Computed properties of MgZn3Se4 (C2/m)

This crystal was modelled from MgCd3Se4 (C2/m; itself made from CdSe by substitution) by replacing Cd by Zn.

VASP relaxed the cell in HSE06, with PBE PAW potentials (Mg, Zn, Se), a 450 eV cutoff, Gaussian smearing of 0.1 eV, 25% exact exchange screened at 0.2 1/Å, and energies, forces and stresses corrected to twice the k-points along each axis by r2SCAN's change. A copy was also relaxed with r2SCAN (VASP), the machine-learned potential PET-MAD-S 1.6 and PBEsol (VASP).

Computing times, on virtual CPUs of a shared Intel Xeon server
Method | k-points | One run
HSE06 (VASP) | 3×3×2 | 4.9 min on 8 CPUs
PBEsol (VASP) | 10×10×5 | 3.8 min on 2 CPUs
r2SCAN (VASP) | 10×10×5 | 4.5 min on 16 CPUs
PET-MAD-S 1.6 | n/a | under 1 s on 1 CPU
One run is the wall time to compute the 8-atom cell from scratch, at fixed geometry with those k-points, plus any analysis of its bands, orbitals and charges, which differs between methods. Semilocal runs correct the energies, forces and stresses of HSE06 (VASP) for a coarse k-mesh, and a single run's time leaves them out.

A machine-learned potential finds that this structure, once disturbed, distorts and gains at least 106 meV per atom. The HSE06 k-mesh is coarse, which can put its gap about 0.1 eV off.

Band gap (eV): HSE06 gives 1.03, r2SCAN gives 0.53, PBEsol gives 0.09
Formation energy (eV/atom): HSE06 gives −0.751, r2SCAN gives −0.751, PET-MAD-S 1.6 gives −0.762, PBEsol gives −0.608
Volume per atom (Å³): HSE06 gives 19.59, r2SCAN gives 19.43, PET-MAD-S 1.6 gives 19.49, PBEsol gives 19.01

In HSE06 the gap is indirect.

At 0 K, PET-MAD-S 1.6 finds it unstable, with imaginary vibration at the zone centre (down to 56i cm⁻¹).

data_MgZn3Se4
_symmetry_space_group_name_H-M 'C2/m'
_symmetry_Int_Tables_number 12
_cell_length_a 12.68
_cell_length_b 3.816
_cell_length_c 6.61
_cell_angle_alpha 90
_cell_angle_beta 101.45
_cell_angle_gamma 90
loop_
_atom_site_label
_atom_site_fract_x
_atom_site_fract_y
_atom_site_fract_z
Mg1 0 0.5 0.5
Se1 0.1288 0 0.4011
Se2 0.3765 0 0.0968
Zn1 0 0 0
Zn2 0.7452 0 0.2528